Relaxed structures: Sr2SiO4

In Sr2SiO4, one O atom in 16 (site 3 of 4) was replaced by Ge or Br. All runs used one cell of 28 atoms, in which the atoms and the lattice relaxed.

Sr2SiO4 (P21/c), relaxed in rMS-RPBEl (VASP):
{"group": "P2_1/c", "cell": {"a": 5.777, "b": 7.197, "c": 11.203, "beta": 117.86}, "sites": [["O", "4e", 0.1557, 0.6778, 0.6401], ["O", "4e", 0.2502, 0.6812, 0.4315], ["O", "4e", 0.2881, 0.0023, 0.5677], ["O", "4e", 0.3466, 0.2349, 0.8199], ["Si", "4e", 0.3405, 0.7212, 0.0817], ["Sr", "4e", 0.03, 0.5021, 0.8029], ["Sr", "4e", 0.3127, 0.1606, 0.0755]]}
